Relaxed structures: TaTi4C5

A uniaxial stress strained TaTi4C5 along [0001]. Positive strain is tensile. Indices refer to the conventional cell of the ordered crystal (R-3m). On the cubic axes of the simpler crystal in which Ti and Ta aren't told apart, [0001] is of the type <111>. The atoms and the rest of the lattice relaxed, so that the only stress is the imposed one.

TaTi4C5 (R-3m), relaxed in r2SCAN (VASP):
{"group": "R-3m", "cell": {"a": 3.089, "c": 37.717}, "sites": [["C", "3a", 0, 0, 0], ["C", "6c", 0, 0, 0.2008], ["C", "6c", 0, 0, 0.3995], ["Ta", "3b", 0, 0, 0.5], ["Ti", "6c", 0, 0, 0.0984], ["Ti", "6c", 0, 0, 0.3005]]}

TaTi4C5 (R-3m), -1.5% uniaxial strain along [0001], relaxed in r2SCAN (VASP):
{"group": "R-3m", "cell": {"a": 3.099, "c": 37.15}, "sites": [["C", "3a", 0, 0, 0], ["C", "6c", 0, 0, 0.2009], ["C", "6c", 0, 0, 0.3995], ["Ta", "3b", 0, 0, 0.5], ["Ti", "6c", 0, 0, 0.0983], ["Ti", "6c", 0, 0, 0.3006]]}

TaTi4C5 (R-3m), -1.5% uniaxial strain along [0001], relaxed in PBEsol (VASP):
{"group": "R-3m", "cell": {"a": 3.076, "c": 36.82}, "sites": [["C", "3a", 0, 0, 0], ["C", "6c", 0, 0, 0.2012], ["C", "6c", 0, 0, 0.3994], ["Ta", "3b", 0, 0, 0.5], ["Ti", "6c", 0, 0, 0.0983], ["Ti", "6c", 0, 0, 0.3006]]}

TaTi4C5 (R-3m), +1.5% uniaxial strain along [0001], relaxed in r2SCAN (VASP):
{"group": "R-3m", "cell": {"a": 3.08, "c": 38.281}, "sites": [["C", "3a", 0, 0, 0], ["C", "6c", 0, 0, 0.2007], ["C", "6c", 0, 0, 0.3996], ["Ta", "3b", 0, 0, 0.5], ["Ti", "6c", 0, 0, 0.0985], ["Ti", "6c", 0, 0, 0.3005]]}

TaTi4C5 (R-3m), +1.5% uniaxial strain along [0001], relaxed in PBEsol (VASP):
{"group": "R-3m", "cell": {"a": 3.056, "c": 37.941}, "sites": [["C", "3a", 0, 0, 0], ["C", "6c", 0, 0, 0.201], ["C", "6c", 0, 0, 0.3994], ["Ta", "3b", 0, 0, 0.5], ["Ti", "6c", 0, 0, 0.0985], ["Ti", "6c", 0, 0, 0.3005]]}

TaTi4C5 (R-3m), +3% uniaxial strain along [0001], relaxed in r2SCAN (VASP):
{"group": "R-3m", "cell": {"a": 3.072, "c": 38.847}, "sites": [["C", "3a", 0, 0, 0], ["C", "6c", 0, 0, 0.2007], ["C", "6c", 0, 0, 0.3996], ["Ta", "3b", 0, 0, 0.5], ["Ti", "6c", 0, 0, 0.0986], ["Ti", "6c", 0, 0, 0.3005]]}

TaTi4C5 (R-3m), +3% uniaxial strain along [0001], relaxed in PBEsol (VASP):
{"group": "R-3m", "cell": {"a": 3.047, "c": 38.502}, "sites": [["C", "3a", 0, 0, 0], ["C", "6c", 0, 0, 0.201], ["C", "6c", 0, 0, 0.3995], ["Ta", "3b", 0, 0, 0.5], ["Ti", "6c", 0, 0, 0.0986], ["Ti", "6c", 0, 0, 0.3005]]}

TaTi4C5 (R-3m), +3% uniaxial strain along [0001], other dimensions held, relaxed in r2SCAN (VASP):
{"group": "R-3m", "cell": {"a": 3.089, "c": 38.847}, "sites": [["C", "3a", 0, 0, 0], ["C", "6c", 0, 0, 0.2006], ["C", "6c", 0, 0, 0.3997], ["Ta", "3b", 0, 0, 0.5], ["Ti", "6c", 0, 0, 0.0986], ["Ti", "6c", 0, 0, 0.3005]]}

TaTi4C5 (R-3m), +3% uniaxial strain along [0001], other dimensions held, relaxed in PBEsol (VASP):
{"group": "R-3m", "cell": {"a": 3.066, "c": 38.502}, "sites": [["C", "3a", 0, 0, 0], ["C", "6c", 0, 0, 0.2009], ["C", "6c", 0, 0, 0.3995], ["Ta", "3b", 0, 0, 0.5], ["Ti", "6c", 0, 0, 0.0986], ["Ti", "6c", 0, 0, 0.3005]]}
